Relaxed structures from a DFT study of B on O's site in Dy2O3 (Ia-3)

They can include metastable forms and reference structures, such as a clean host or a free molecule. Learned potentials proposed many of the starting structures, and made any amorphous part.

A periodic cell (BDy32O47, charge +1, atomic moments summing to 1.2 μB), relaxed in r2SCAN:
80
Lattice="0 0 -10.5989 0 10.5989 0 10.5989 0 0" pbc="T T T"
Dy 7.926 2.293 -10.575
Dy 2.686 3.011 -10.584
Dy 0.01 5.338 -10.561
Dy 2.664 8.273 -10.583
Dy -0.001 10.56 -10.568
O 3.804 1.374 -9.557
O 1.484 6.701 -9.56
O 9.123 9.207 -9.572
O 6.809 3.929 -9.545
O 9.573 1.494 -9.242
O 1.05 3.806 -9.242
O 6.357 6.795 -9.24
O 4.26 9.107 -9.233
O 6.654 1.044 -9.121
O 3.957 4.265 -9.131
O 9.233 6.361 -9.085
O 1.383 9.552 -9.089
Dy 5.303 2.655 -8.3
Dy 0.004 7.96 -8.278
Dy 2.373 5.349 -8.003
Dy 8.244 10.564 -7.997
Dy 2.993 0.006 -7.944
Dy 7.625 5.305 -7.946
Dy 0.011 2.646 -7.586
Dy 5.31 7.954 -7.619
O 1.379 1.031 -6.757
O 9.245 4.258 -6.759
O 3.948 6.372 -6.782
O 6.656 9.548 -6.783
O 4.264 1.516 -6.681
O 6.346 3.799 -6.678
O 1.072 6.823 -6.669
O 9.527 9.104 -6.672
O 8.983 1.327 -6.476
O 1.623 4.002 -6.482
O 6.805 6.67 -6.358
O 3.807 9.238 -6.355
Dy 10.502 0.007 -5.358
Dy 2.679 2.418 -5.371
Dy 7.908 2.928 -5.369
Dy 0.111 5.313 -5.361
Dy 5.325 5.322 -5.297
Dy 2.672 7.647 -5.298
Dy 7.937 8.27 -5.296
Dy 5.278 10.595 -5.301
B 0.051 2.612 -4.465
O 6.76 1.362 -4.262
O 3.845 3.956 -4.271
O 9.128 6.606 -4.266
O 1.487 9.342 -4.25
O 9.732 3.574 -3.962
O 4.263 6.808 -3.926
O 6.338 9.106 -3.926
O 3.822 1.09 -3.826
O 6.745 4.227 -3.82
O 1.392 6.379 -3.816
O 9.211 9.522 -3.813
Dy 5.297 2.655 -3.006
Dy 0.002 7.954 -2.998
Dy 7.615 0.004 -2.653
Dy 2.991 5.299 -2.652
Dy 8.283 5.325 -2.631
Dy 2.381 10.525 -2.584
Dy 5.32 7.938 -2.313
Dy 0.003 2.655 -2.015
O 6.705 6.336 -1.528
O 3.937 9.54 -1.508
O 9.21 1.012 -1.428
O 6.336 1.495 -1.384
O 4.27 3.812 -1.387
O 1.393 4.301 -1.428
O 9.555 6.806 -1.379
O 1.07 9.079 -1.364
O 1.53 1.353 -1.081
O 9.08 3.95 -1.034
O 3.826 6.67 -1.043
O 6.797 9.226 -1.046
Dy 5.303 0.003 -0.003
Dy 5.328 5.295 -0.015
Dy 7.958 7.614 -0.002

A periodic cell (BDy32O47, charge +1), relaxed in r2SCAN:
80
Lattice="0 0 -10.5989 0 10.5989 0 10.5989 0 0" pbc="T T T"
Dy 7.946 2.301 -10.593
Dy 2.698 3.014 -10.555
Dy 2.669 8.268 -10.585
Dy 0.017 10.575 -10.579
Dy 0.015 5.334 -10.542
O 6.812 3.927 -9.557
O 9.155 9.19 -9.614
O 3.811 1.376 -9.544
O 1.513 6.678 -9.531
O 9.57 1.49 -9.265
O 6.647 1.045 -9.15
O 1.053 3.801 -9.185
O 6.353 6.798 -9.24
O 4.258 9.108 -9.234
O 3.955 4.267 -9.097
O 9.236 6.361 -9.079
O 1.393 9.555 -9.099
Dy 5.322 2.65 -8.296
Dy 0.014 7.974 -8.294
Dy 8.206 10.522 -8.053
Dy 7.61 5.307 -7.95
Dy 2.993 0.003 -7.945
Dy 2.34 5.308 -7.948
Dy 5.289 7.938 -7.619
Dy 10.561 2.63 -7.54
O 9.224 4.292 -6.764
O 3.936 6.35 -6.765
O 6.642 9.524 -6.799
O 1.376 1.029 -6.75
O 4.262 1.519 -6.673
O 6.353 3.799 -6.68
O 1.078 6.84 -6.674
O 9.531 9.092 -6.686
O 8.855 1.274 -6.567
O 6.801 6.671 -6.353
O 3.81 9.239 -6.35
O 1.522 3.986 -6.327
Dy 10.469 0.055 -5.385
Dy 7.946 2.913 -5.388
Dy 0.045 5.425 -5.387
Dy 2.703 2.365 -5.337
Dy 5.336 5.31 -5.292
Dy 2.676 7.655 -5.286
Dy 7.93 8.287 -5.307
Dy 5.304 10.598 -5.307
B 10.529 2.602 -4.578
O 6.787 1.36 -4.255
O 3.853 3.938 -4.268
O 9.106 6.635 -4.25
O 1.475 9.335 -4.259
O 9.814 3.593 -3.948
O 4.265 6.802 -3.922
O 6.341 9.107 -3.927
O 3.868 1.07 -3.824
O 6.764 4.219 -3.815
O 1.378 6.384 -3.814
O 9.213 9.56 -3.826
Dy 5.321 2.655 -3.001
Dy 0.003 7.985 -2.995
Dy 2.999 5.3 -2.656
Dy 7.614 0.001 -2.646
Dy 8.284 5.331 -2.615
Dy 2.377 10.534 -2.607
Dy 5.321 7.94 -2.311
Dy 0.07 2.672 -2.026
O 9.247 1.034 -1.477
O 6.704 6.331 -1.521
O 3.938 9.533 -1.512
O 6.349 1.491 -1.386
O 4.274 3.809 -1.376
O 1.414 4.307 -1.403
O 9.57 6.804 -1.37
O 1.08 9.082 -1.369
O 1.561 1.356 -1.064
O 9.103 3.955 -1.045
O 3.828 6.666 -1.05
O 6.798 9.222 -1.04
Dy 5.293 0.006 -0.013
Dy 5.319 5.296 -0.006
Dy 7.964 7.605 -0.006

A periodic cell (BDy32O47, charge -2, atomic moments summing to 0.9 μB), relaxed in r2SCAN:
80
Lattice="0 0 -10.5989 0 10.5989 0 10.5989 0 0" pbc="T T T"
Dy 0.003 0.006 -10.59
Dy 7.942 2.302 -10.579
Dy 2.631 3.009 -10.58
Dy 10.577 5.323 -10.568
Dy 7.938 7.617 -10.588
O 3.809 1.375 -9.573
O 1.473 6.707 -9.593
O 9.124 9.208 -9.587
O 6.792 3.928 -9.525
O 4.277 9.065 -9.275
O 9.557 1.502 -9.227
O 1.019 3.812 -9.228
O 6.357 6.762 -9.213
O 6.647 1.032 -9.14
O 3.945 4.252 -9.11
O 9.217 6.357 -9.066
O 1.392 9.526 -9.128
Dy 5.322 2.641 -8.285
Dy 0.011 7.939 -8.269
Dy 2.336 5.358 -7.999
Dy 3.034 10.566 -7.974
Dy 8.246 10.559 -7.996
Dy 7.647 5.261 -7.902
Dy 5.308 7.924 -7.619
Dy 0.031 2.612 -7.546
O 1.407 0.967 -6.931
O 3.956 6.34 -6.798
O 6.655 9.514 -6.813
O 4.335 1.416 -6.727
O 9.28 4.232 -6.716
O 1.067 6.784 -6.66
O 9.495 9.064 -6.723
O 6.391 3.765 -6.644
O 8.97 1.311 -6.484
O 1.658 3.983 -6.517
O 6.811 6.649 -6.356
O 3.817 9.192 -6.354
Dy 10.576 0.028 -5.371
Dy 2.695 2.388 -5.386
Dy 5.338 5.279 -5.294
Dy 2.644 7.594 -5.302
Dy 7.98 8.255 -5.308
Dy 5.311 10.575 -5.304
Dy 8.069 2.926 -5.22
Dy 0.143 5.046 -5.163
O 3.869 3.931 -4.29
O 9.146 6.663 -4.265
O 1.499 9.243 -4.279
O 6.801 1.348 -4.241
B 0.693 1.999 -4.249
O 4.265 6.778 -3.928
O 6.358 9.073 -3.929
O 3.946 1.021 -3.832
O 9.395 3.943 -3.757
O 6.649 4.259 -3.776
O 1.407 6.347 -3.784
O 9.214 9.511 -3.835
Dy 5.301 2.632 -3.014
Dy 0.007 7.953 -3.027
Dy 2.245 0.091 -2.714
Dy 2.981 5.232 -2.667
Dy 7.656 10.597 -2.662
Dy 8.251 5.376 -2.64
Dy 5.268 7.962 -2.318
Dy 10.546 2.721 -2.192
O 6.622 6.389 -1.471
O 3.899 9.581 -1.536
O 9.18 1.031 -1.414
O 6.341 1.499 -1.385
O 4.26 3.782 -1.373
O 1.377 4.337 -1.399
O 9.538 6.845 -1.361
O 1.032 9.138 -1.405
O 3.787 6.657 -1.05
O 1.476 1.401 -1.013
O 9.024 4 -0.966
O 6.788 9.235 -1.047
Dy 2.628 8.307 -0.055
Dy 5.278 0.012 -0.049
Dy 5.301 5.296 -0.002

A periodic cell (BDy32O47, charge -2, atomic moments summing to 0.7 μB), relaxed in r2SCAN:
80
Lattice="0 0 -10.5989 0 10.5989 0 10.5989 0 0" pbc="T T T"
Dy 7.948 2.283 -10.564
Dy 2.659 2.997 -10.581
Dy 10.59 5.306 -10.559
Dy 0.018 10.571 -10.568
O 3.792 1.361 -9.554
O 1.473 6.698 -9.589
O 9.146 9.184 -9.598
O 6.803 3.914 -9.536
O 9.577 1.48 -9.238
O 1.04 3.796 -9.242
O 6.345 6.789 -9.242
O 4.263 9.093 -9.237
O 6.64 1.025 -9.127
O 3.966 4.249 -9.14
O 9.22 6.359 -9.08
O 1.393 9.529 -9.09
Dy 5.3 2.638 -8.262
Dy 0.009 7.944 -8.244
Dy 2.377 5.348 -8.016
Dy 8.247 10.526 -8.007
Dy 2.988 0.008 -7.914
Dy 7.618 5.28 -7.918
Dy 5.307 7.94 -7.609
Dy 0.006 2.645 -7.534
O 1.361 1.009 -6.8
O 9.246 4.297 -6.802
O 3.966 6.351 -6.798
O 6.644 9.53 -6.798
O 4.265 1.473 -6.679
O 6.361 3.784 -6.671
O 1.101 6.788 -6.679
O 9.514 9.089 -6.682
O 1.705 3.978 -6.557
O 8.909 1.302 -6.549
O 6.801 6.664 -6.349
O 3.809 9.215 -6.344
Dy 5.283 0.016 -5.303
Dy 2.507 2.377 -5.254
Dy 8.085 2.9 -5.271
Dy 0.173 5.119 -5.278
Dy 5.328 5.262 -5.304
Dy 2.647 7.616 -5.298
Dy 7.975 8.268 -5.3
Dy 10.467 0.187 -5.247
B 10.572 2.683 -4.451
O 6.772 1.359 -4.255
O 3.854 3.923 -4.26
O 9.133 6.65 -4.266
O 1.475 9.245 -4.255
O 4.269 6.782 -3.928
O 6.346 9.097 -3.924
O 3.901 1.045 -3.79
O 9.582 3.825 -3.832
O 6.704 4.244 -3.796
O 1.411 6.365 -3.8
O 9.204 9.514 -3.796
Dy 5.305 2.642 -3.023
Dy 0.003 7.935 -3.033
Dy 7.635 0.018 -2.664
Dy 2.975 5.248 -2.672
Dy 8.315 5.304 -2.672
Dy 2.334 10.532 -2.662
Dy 5.315 7.929 -2.322
Dy 10.592 2.648 -2.089
O 6.691 6.341 -1.517
O 3.94 9.527 -1.516
O 9.203 0.988 -1.396
O 6.342 1.495 -1.377
O 4.267 3.782 -1.379
O 1.397 4.312 -1.399
O 9.562 6.796 -1.376
O 1.058 9.078 -1.373
O 1.533 1.347 -1.079
O 9.048 3.952 -0.993
O 3.821 6.652 -1.037
O 6.799 9.222 -1.035
Dy 5.287 0.001 -0.018
Dy 5.334 5.275 -0.027
Dy 7.965 7.593 -0.012
Dy 2.653 8.278 -0.008

A periodic cell (BDy64O95, charge -3), relaxed in r2SCAN:
160
Lattice="-10.5989 -10.5989 0 -10.5989 0 -10.5989 0 -10.5989 -10.5989" pbc="T T T"
O -12.063 -11.964 -20.205
O -14.87 -14.39 -19.817
O -17.278 -16.948 -19.721
Dy -12.93 -10.615 -18.584
Dy -13.601 -15.888 -18.547
Dy -15.908 -13.23 -18.208
Dy -10.566 -7.975 -18.179
O -9.202 -9.605 -17.619
O -17.252 -14.836 -17.407
O -14.559 -11.629 -17.399
O -16.834 -19.815 -17.346
O -14.845 -17.402 -17.275
O -11.717 -12.144 -17.335
O -19.59 -17.215 -17.113
O -12.2 -9.255 -17.07
O -14.398 -14.517 -16.964
Dy -7.902 -8.211 -16.013
Dy -13.244 -18.203 -15.9
Dy -15.883 -15.89 -15.902
Dy -10.598 -15.884 -15.898
Dy -18.557 -13.613 -15.9
Dy -13.243 -12.899 -15.916
Dy -15.896 -10.6 -15.885
Dy -10.579 -10.519 -15.934
Dy -10.467 -5.559 -15.745
O -14.363 -19.838 -14.865
O -17.275 -17.258 -14.876
O -12.099 -14.54 -14.872
O -9.109 -11.982 -14.861
O -14.423 -9.233 -14.828
B -9.717 -8.733 -14.715
O -11.621 -17.4 -14.534
O -16.937 -14.42 -14.529
O -14.874 -12.098 -14.53
O -14.485 -16.943 -14.413
O -9.232 -14.86 -14.4
O -19.79 -14.85 -14.378
O -12.012 -11.706 -14.422
O -6.583 -9.593 -14.414
O -11.828 -6.654 -14.349
Dy -15.892 -18.566 -13.617
Dy -10.596 -13.205 -13.607
Dy -18.229 -16.01 -13.275
Dy -12.89 -15.895 -13.258
Dy -13.54 -10.588 -13.261
Dy -2.981 -10.606 -13.252
Dy -8.365 -10.44 -13.345
Dy -12.966 -5.226 -13.214
Dy -10.593 -18.554 -12.911
Dy -15.896 -13.278 -12.918
Dy -5.34 -13.206 -12.902
Dy -10.654 -7.875 -12.788
O -11.954 -20.161 -12.11
O -9.226 -16.948 -12.114
O -14.516 -14.875 -12.093
O -17.26 -11.666 -12.114
O -6.69 -11.611 -12.091
O -11.649 -14.397 -11.977
O -20.13 -12.101 -11.985
O -9.6 -12.059 -11.976
O -12.045 -9.556 -11.979
O -14.877 -9.101 -11.96
O -4.23 -9.101 -11.983
O -6.33 -6.841 -11.958
O -9.226 -6.244 -11.956
O -11.658 -3.751 -11.941
O -12.094 -17.276 -11.661
O -17.378 -14.571 -11.653
O -14.381 -11.989 -11.657
O -6.838 -14.507 -11.642
O -3.819 -11.943 -11.632
O -9.145 -9.195 -11.527
O -12.212 -6.563 -11.519
Dy -7.954 -18.207 -10.599
Dy -10.596 -15.897 -10.611
Dy -5.321 -15.876 -10.594
Dy -13.243 -13.606 -10.588
Dy -18.536 -12.947 -10.619
Dy -7.983 -12.849 -10.638
Dy -21.167 -10.597 -10.592
Dy -15.878 -10.622 -10.618
Dy -10.618 -10.588 -10.594
Dy -5.333 -10.566 -10.625
Dy -13.274 -8.282 -10.569
Dy -2.636 -8.299 -10.603
Dy -7.971 -7.587 -10.574
Dy -10.631 -5.272 -10.553
Dy -5.289 -5.322 -10.598
Dy -13.267 -2.961 -10.586
O -9.135 -14.489 -9.603
O -17.379 -9.238 -9.601
O -12.113 -11.993 -9.519
O -6.792 -9.209 -9.525
O -14.446 -6.653 -9.533
O -3.776 -6.686 -9.53
O -9.09 -3.934 -9.529
O -9.569 -17.386 -9.272
O -16.905 -12.152 -9.262
O -1.037 -9.102 -9.263
O -14.829 -14.443 -9.215
O -6.356 -12.077 -9.233
O -11.664 -9.093 -9.183
O -9.568 -6.78 -9.176
O -9.194 -1.088 -9.152
O -11.961 -14.88 -9.095
O -9.236 -11.644 -9.078
O -14.529 -9.57 -9.098
O -3.943 -9.55 -9.128
O -6.654 -6.339 -9.076
O -11.993 -4.209 -9.062
Dy -10.592 -13.272 -8.264
Dy -15.905 -7.957 -8.301
Dy -5.276 -7.95 -8.268
Dy -10.593 -2.628 -8.288
Dy -8.278 -15.848 -7.998
Dy -18.161 -10.629 -7.978
Dy -12.908 -10.612 -7.936
Dy -7.61 -10.594 -7.948
Dy -8.286 -5.297 -7.932
Dy -2.943 -5.343 -7.896
Dy -10.602 -7.951 -7.591
Dy -5.279 -2.687 -7.606
O -14.499 -11.696 -6.804
O -9.225 -9.552 -6.789
O -11.971 -6.34 -6.8
O -6.661 -4.276 -6.785
O -9.538 -14.414 -6.658
O -11.628 -12.091 -6.659
O -6.347 -9.097 -6.66
O -1.33 -6.36 -6.704
O -9.545 -3.8 -6.667
O -4.217 -6.826 -6.635
O -6.769 -1.418 -6.354
O -6.81 -11.964 -6.34
O -12.089 -9.233 -6.327
O -9.101 -6.671 -6.323
O -3.79 -3.957 -6.331
Dy -13.21 -12.945 -5.289
Dy -10.595 -10.609 -5.294
Dy -7.95 -8.296 -5.293
Dy -5.283 -5.329 -5.287
Dy -7.95 -2.98 -5.288
Dy -5.289 -0.024 -5.306
Dy -2.544 -7.664 -5.212
O -9.095 -11.974 -4.263
O -6.814 -6.678 -4.253
O -1.456 -3.919 -4.233
O -9.553 -9.111 -3.927
O -6.345 -3.804 -3.922
O -4.216 -1.529 -3.92
O -11.953 -11.642 -3.8
O -6.683 -9.555 -3.801
O -3.987 -6.33 -3.756
Dy -10.588 -13.276 -3.002
Dy -5.303 -7.95 -2.979
Dy -8.288 -10.617 -2.652
Dy -7.609 -5.291 -2.654
O -3.994 -4.184 -1.46
O -6.352 -6.777 -1.371
O -9.087 -9.227 -1.066

A periodic cell (BDy64O95, charge -1), relaxed in r2SCAN:
160
Lattice="-10.5989 -10.5989 0 -10.5989 0 -10.5989 0 -10.5989 -10.5989" pbc="T T T"
O -12.052 -11.999 -20.22
O -17.241 -16.936 -19.757
O -14.846 -14.404 -19.845
Dy -12.967 -10.655 -18.647
Dy -13.591 -15.894 -18.54
Dy -15.893 -13.249 -18.223
Dy -10.597 -7.949 -18.162
O -17.238 -14.835 -17.407
O -14.555 -11.656 -17.409
O -16.949 -19.698 -17.268
O -14.852 -17.391 -17.262
O -11.694 -12.086 -17.284
O -9.242 -9.588 -17.348
O -19.481 -17.209 -17.183
O -12.298 -9.29 -17.179
O -14.397 -14.525 -16.951
Dy -13.257 -18.202 -15.888
Dy -15.898 -15.887 -15.896
Dy -10.601 -15.881 -15.886
Dy -18.537 -13.599 -15.906
Dy -13.26 -12.901 -15.906
Dy -15.884 -10.6 -15.896
Dy -5.338 -10.579 -15.895
Dy -10.767 -10.451 -15.914
Dy -8.057 -8.159 -15.902
Dy -10.434 -5.465 -15.887
B -10.583 -7.963 -15.066
O -14.43 -19.823 -14.854
O -17.368 -17.251 -14.859
O -12.099 -14.521 -14.86
O -9.136 -11.854 -14.838
O -14.4 -9.238 -14.84
O -11.642 -17.386 -14.53
O -16.933 -14.405 -14.516
O -14.864 -12.09 -14.517
O -14.524 -16.942 -14.396
O -19.787 -14.855 -14.398
O -9.227 -14.807 -14.392
O -12.012 -11.666 -14.404
O -6.758 -9.524 -14.401
O -11.555 -6.86 -14.41
Dy -15.922 -18.543 -13.603
Dy -10.617 -13.21 -13.597
Dy -12.911 -15.885 -13.251
Dy -2.997 -10.603 -13.256
Dy -12.871 -5.316 -13.252
Dy -18.219 -15.925 -13.238
Dy -13.568 -10.583 -13.235
Dy -8.258 -10.637 -13.201
Dy -10.597 -18.547 -12.92
Dy -5.282 -13.263 -12.912
Dy -15.899 -13.247 -12.899
Dy -10.605 -7.947 -12.638
O -11.972 -20.15 -12.125
O -9.228 -16.937 -12.126
O -14.528 -14.853 -12.084
O -6.678 -11.658 -12.115
O -17.266 -11.641 -12.084
O -11.658 -14.382 -11.982
O -20.135 -12.108 -11.983
O -12 -9.602 -11.961
O -4.264 -9.111 -11.992
O -6.333 -6.806 -11.951
O -9.198 -6.29 -11.964
O -11.619 -3.813 -11.96
O -9.555 -12.098 -11.947
O -14.86 -9.09 -11.948
O -12.104 -17.267 -11.668
O -17.392 -14.53 -11.629
O -6.778 -14.53 -11.637
O -14.404 -11.967 -11.629
O -3.807 -11.972 -11.637
O -9.084 -9.244 -11.632
O -12.126 -6.647 -11.557
Dy -7.955 -18.205 -10.615
Dy -10.611 -15.907 -10.61
Dy -13.253 -13.591 -10.587
Dy -18.545 -12.905 -10.588
Dy -7.952 -12.918 -10.594
Dy -15.906 -10.6 -10.584
Dy -5.309 -10.586 -10.613
Dy -2.64 -8.288 -10.615
Dy -7.923 -7.587 -10.552
Dy -15.865 -5.322 -10.627
Dy -5.289 -5.294 -10.585
Dy -13.231 -3.001 -10.612
Dy -10.608 -10.638 -10.534
Dy -13.27 -8.311 -10.54
Dy -10.59 -5.268 -10.536
O -9.144 -14.499 -9.615
O -17.408 -9.221 -9.55
O -12.103 -11.981 -9.516
O -6.796 -9.232 -9.542
O -14.405 -6.673 -9.528
O -3.789 -6.673 -9.548
O -9.09 -3.913 -9.508
O -9.562 -17.393 -9.279
O -1.033 -9.102 -9.279
O -14.854 -14.402 -9.21
O -16.943 -12.092 -9.21
O -6.346 -12.096 -9.241
O -3.954 -9.556 -9.153
O -11.637 -9.113 -9.174
O -9.546 -6.795 -9.177
O -11.977 -14.863 -9.108
O -9.221 -11.671 -9.066
O -14.539 -9.558 -9.068
O -6.659 -6.343 -9.072
O -11.971 -4.226 -9.065
O -9.222 -1.027 -9.106
Dy -10.604 -13.285 -8.259
Dy -15.925 -7.944 -8.272
Dy -5.269 -7.95 -8.271
Dy -10.593 -2.613 -8.266
Dy -8.225 -15.838 -8.048
Dy -18.218 -10.579 -7.919
Dy -12.916 -10.608 -7.907
Dy -7.601 -10.604 -7.937
Dy -8.28 -5.288 -7.908
Dy -2.974 -5.317 -7.917
Dy -10.595 -7.949 -7.573
Dy -5.3 -2.648 -7.586
O -14.532 -11.648 -6.763
O -9.22 -9.558 -6.784
O -11.971 -6.339 -6.783
O -1.339 -6.31 -6.782
O -6.673 -4.243 -6.759
O -9.51 -14.411 -6.68
O -11.649 -12.105 -6.652
O -6.34 -9.103 -6.667
O -4.228 -6.812 -6.661
O -9.548 -3.784 -6.647
O -6.792 -11.97 -6.346
O -12.095 -9.232 -6.309
O -9.099 -6.663 -6.31
O -3.803 -3.931 -6.336
O -6.799 -1.366 -6.335
Dy -13.233 -12.941 -5.277
Dy -10.594 -10.614 -5.287
Dy -7.938 -8.295 -5.289
Dy -2.523 -7.702 -5.282
Dy -5.262 -5.321 -5.291
Dy -7.962 -2.947 -5.278
O -9.094 -11.979 -4.261
O -6.779 -6.671 -4.255
O -1.458 -3.976 -4.256
O -9.551 -9.109 -3.931
O -6.344 -3.797 -3.925
O -4.257 -1.497 -3.922
O -11.967 -11.666 -3.792
O -6.667 -9.555 -3.803
O -3.882 -6.362 -3.796
Dy -10.582 -13.285 -3.007
Dy -5.276 -7.951 -3
Dy -8.283 -10.611 -2.653
Dy -7.601 -5.292 -2.657
O -3.896 -4.258 -1.528
O -6.34 -6.788 -1.396
O -9.092 -9.226 -1.071
Dy -10.587 -10.59 -0.015

A periodic cell (BDy64O95, charge +1, atomic moments summing to 1.2 μB), relaxed in r2SCAN:
160
Lattice="-10.5989 -10.5989 0 -10.5989 0 -10.5989 0 -10.5989 -10.5989" pbc="T T T"
O -12.069 -11.994 -20.194
O -14.841 -14.413 -19.851
O -17.243 -16.949 -19.745
Dy -12.948 -10.636 -18.627
Dy -13.582 -15.904 -18.544
Dy -15.885 -13.257 -18.228
Dy -10.591 -7.96 -18.217
O -17.246 -14.848 -17.409
O -14.536 -11.659 -17.409
O -9.228 -9.568 -17.361
O -16.942 -19.69 -17.276
O -14.85 -17.397 -17.271
O -11.664 -12.092 -17.283
O -19.578 -17.217 -17.106
O -12.212 -9.275 -17.098
O -14.392 -14.531 -16.956
Dy -21.084 -15.906 -15.967
Dy -10.705 -10.59 -15.968
Dy -7.932 -8.193 -15.976
Dy -13.251 -18.212 -15.895
Dy -15.883 -15.89 -15.901
Dy -10.599 -15.89 -15.892
Dy -18.517 -13.593 -15.904
Dy -13.265 -12.915 -15.904
Dy -15.895 -10.616 -15.902
Dy -5.319 -10.603 -15.898
B -10.546 -7.997 -15.025
O -14.437 -19.832 -14.858
O -17.376 -17.253 -14.869
O -12.094 -14.52 -14.857
O -14.397 -9.248 -14.858
O -9.122 -11.846 -14.849
O -11.64 -17.392 -14.535
O -16.935 -14.407 -14.521
O -14.852 -12.102 -14.522
O -11.474 -7.02 -14.53
O -14.525 -16.951 -14.399
O -19.805 -14.878 -14.417
O -9.22 -14.806 -14.398
O -11.986 -11.647 -14.416
O -6.79 -9.512 -14.426
Dy -15.911 -18.546 -13.602
Dy -10.612 -13.232 -13.591
Dy -12.906 -15.897 -13.256
Dy -2.991 -10.609 -13.262
Dy -18.204 -15.91 -13.242
Dy -8.222 -10.671 -13.179
Dy -13.582 -10.606 -13.24
Dy -12.897 -5.306 -13.231
Dy -10.594 -18.555 -12.926
Dy -15.896 -13.254 -12.902
Dy -5.274 -13.274 -12.916
Dy -10.597 -7.954 -12.583
O -11.972 -20.157 -12.124
O -9.221 -16.947 -12.125
O -14.524 -14.859 -12.09
O -6.659 -11.67 -12.115
O -17.265 -11.649 -12.09
O -11.647 -14.39 -11.979
O -20.141 -12.116 -11.981
O -9.534 -12.114 -11.954
O -11.984 -9.602 -12
O -14.85 -9.107 -11.964
O -4.265 -9.119 -11.993
O -6.335 -6.802 -11.966
O -9.203 -6.311 -12
O -11.628 -3.825 -11.972
O -12.095 -17.272 -11.665
O -9.072 -9.253 -11.659
O -17.392 -14.534 -11.638
O -6.767 -14.54 -11.646
O -14.397 -11.977 -11.637
O -3.798 -11.985 -11.65
O -12.11 -6.667 -11.603
Dy -7.946 -18.219 -10.625
Dy -15.884 -15.896 -10.596
Dy -10.6 -15.913 -10.62
Dy -13.251 -13.6 -10.597
Dy -18.539 -12.909 -10.598
Dy -7.936 -12.94 -10.588
Dy -15.903 -10.611 -10.596
Dy -5.286 -10.604 -10.605
Dy -2.643 -8.29 -10.627
Dy -7.907 -7.591 -10.557
Dy -15.872 -5.326 -10.62
Dy -13.231 -3 -10.606
Dy -10.604 -10.66 -10.544
Dy -13.276 -8.326 -10.549
Dy -10.579 -5.261 -10.542
O -9.119 -14.521 -9.591
O -17.394 -9.23 -9.555
O -6.79 -9.24 -9.558
O -3.793 -6.679 -9.552
O -12.094 -11.989 -9.532
O -14.392 -6.682 -9.545
O -9.09 -3.92 -9.524
O -9.55 -17.405 -9.268
O -1.038 -9.105 -9.268
O -14.848 -14.411 -9.215
O -16.94 -12.099 -9.218
O -6.338 -12.104 -9.242
O -11.628 -9.121 -9.203
O -9.549 -6.802 -9.204
O -11.965 -14.874 -9.105
O -9.215 -11.675 -9.083
O -14.527 -9.568 -9.084
O -3.939 -9.558 -9.142
O -6.663 -6.347 -9.088
O -11.964 -4.24 -9.083
O -9.223 -1.035 -9.108
Dy -10.603 -13.273 -8.284
Dy -5.29 -7.961 -8.296
Dy -15.899 -7.95 -8.293
Dy -10.586 -2.636 -8.285
Dy -8.232 -15.871 -8.034
Dy -18.209 -10.598 -7.951
Dy -12.908 -10.614 -7.918
Dy -7.599 -10.609 -7.944
Dy -8.281 -5.297 -7.918
Dy -2.977 -5.308 -7.949
Dy -10.592 -7.956 -7.586
Dy -5.296 -2.653 -7.6
O -14.529 -11.652 -6.768
O -9.218 -9.566 -6.791
O -1.35 -6.357 -6.766
O -11.967 -6.347 -6.789
O -6.672 -4.246 -6.768
O -9.528 -14.405 -6.682
O -11.647 -12.119 -6.662
O -6.334 -9.112 -6.675
O -4.249 -6.815 -6.676
O -9.545 -3.786 -6.657
O -6.786 -11.98 -6.354
O -12.092 -9.241 -6.324
O -9.097 -6.669 -6.325
O -3.798 -3.942 -6.345
O -6.798 -1.367 -6.347
Dy -2.679 -7.681 -5.369
Dy -13.24 -12.939 -5.292
Dy -10.589 -10.619 -5.295
Dy -7.938 -8.299 -5.298
Dy -5.286 -5.301 -5.297
Dy -7.952 -2.961 -5.291
O -9.093 -11.991 -4.26
O -6.769 -6.675 -4.258
O -1.461 -4.017 -4.27
O -9.547 -9.118 -3.937
O -6.337 -3.801 -3.932
O -4.26 -1.505 -3.931
O -11.968 -11.689 -3.8
O -6.662 -9.559 -3.805
O -3.85 -6.38 -3.827
Dy -10.578 -13.275 -2.999
Dy -5.284 -7.962 -3
Dy -8.281 -10.613 -2.658
Dy -7.601 -5.3 -2.66
O -3.887 -4.28 -1.538
O -6.332 -6.799 -1.396
O -9.094 -9.236 -1.068
Dy -10.591 -10.599 -0.024
